Relaxed structures: Ru2SnSeS2

Films of Ru2SnSeS2 with (010) faces were cut to different thicknesses. Each has the bulk's composition, and bare surfaces. Indices refer to the conventional cell of the ordered crystal (Pc). The in-plane lattice was held at the bulk's, and all atoms relaxed.

Ru2SnSeS2 (Pc), relaxed in PBEsol (VASP):
{"group": "Pc", "cell": {"a": 6.128, "b": 6.022, "c": 6.117, "beta": 112.23}, "sites": [["Ru", "2a", 0.2014, 0.2734, 0.1981], ["Ru", "2a", 0.7947, 0.247, 0.7971], ["S", "2a", 0.1523, 0.3811, 0.8227], ["S", "2a", 0.863, 0.11, 0.1774], ["Se", "2a", 0.639, 0.3831, 0.3731], ["Sn", "2a", 0.3496, 0.1154, 0.6316]]}

The (010) surface of Ru2SnSeS2 (Pc), 6.0 Å film, relaxed in PBEsol (VASP):
12
Lattice="6.1167 -0.0001 0 -2.3186 5.6728 0 0 0 17.6966" pbc="T T F"
Sn 0.712 3.626 6.492
S 4.849 0.82 6.568
Ru 3.093 4.53 7.488
Ru 0.669 1.174 7.592
Se 2.95 2.066 8.004
S -0.878 4.802 8.219
S 2.18 4.802 9.478
Se -0.108 2.066 9.692
Ru 3.727 1.174 10.105
Ru 0.035 4.53 10.209
S 1.79 0.82 11.128
Sn 3.77 3.626 11.205

The (010) surface of Ru2SnSeS2 (Pc), 12.0 Å film, relaxed in PBEsol (VASP):
24
Lattice="6.1167 -0.0001 0 -2.3186 5.6728 0 0 0 23.7181" pbc="T T F"
Sn 0.839 3.53 6.456
S 4.74 0.84 6.672
Ru 3.058 4.555 7.527
Ru 0.646 1.155 7.576
S -0.84 4.781 8.043
Se 2.966 2.038 8.11
S 2.148 4.805 9.512
Se -0.068 2.085 9.622
Ru 0.002 4.545 10.211
Ru 3.831 1.188 10.392
Sn 3.791 3.716 11.147
S 1.674 0.798 11.217
S 4.733 0.798 12.501
Sn 0.733 3.716 12.571
Ru 0.772 1.188 13.326
Ru 3.061 4.545 13.508
Se 2.991 2.085 14.096
S -0.91 4.805 14.206
Se -0.092 2.038 15.608
S 2.218 4.781 15.675
Ru 3.704 1.155 16.142
Ru 0 4.555 16.191
S 1.682 0.84 17.046
Sn 3.898 3.53 17.262

The (010) surface of Ru2SnSeS2 (Pc), 18.1 Å film, relaxed in PBEsol (VASP):
36
Lattice="6.1167 -0.0001 0 -2.3186 5.6728 0 0 0 29.7396" pbc="T T F"
Sn 0.851 3.517 6.464
S 4.74 0.83 6.668
Ru 3.066 4.546 7.523
Ru 0.644 1.149 7.573
S -0.837 4.779 8.034
Se 2.974 2.029 8.111
S 2.158 4.793 9.513
Se -0.071 2.079 9.62
Ru 0.011 4.526 10.199
Ru 3.832 1.176 10.406
S 1.671 0.784 11.209
Sn 3.801 3.702 11.152
S 4.715 0.801 12.512
Sn 0.728 3.714 12.563
Ru 0.761 1.185 13.354
Ru 3.041 4.556 13.495
Se 2.993 2.064 14.162
S -0.896 4.825 14.162
Se -0.065 2.064 15.578
S 2.163 4.825 15.577
Ru -0.017 4.556 16.245
Ru 3.82 1.185 16.386
S 1.657 0.801 17.227
Sn 3.786 3.714 17.177
S 4.729 0.784 18.53
Sn 0.743 3.702 18.588
Ru 0.773 1.176 19.334
Ru 3.07 4.526 19.541
Se 2.987 2.079 20.12
S -0.9 4.793 20.227
Se -0.085 2.029 21.629
S 2.222 4.779 21.706
Ru 3.703 1.148 22.166
Ru 0.007 4.547 22.217
S 1.681 0.83 23.071
Sn 3.91 3.516 23.276
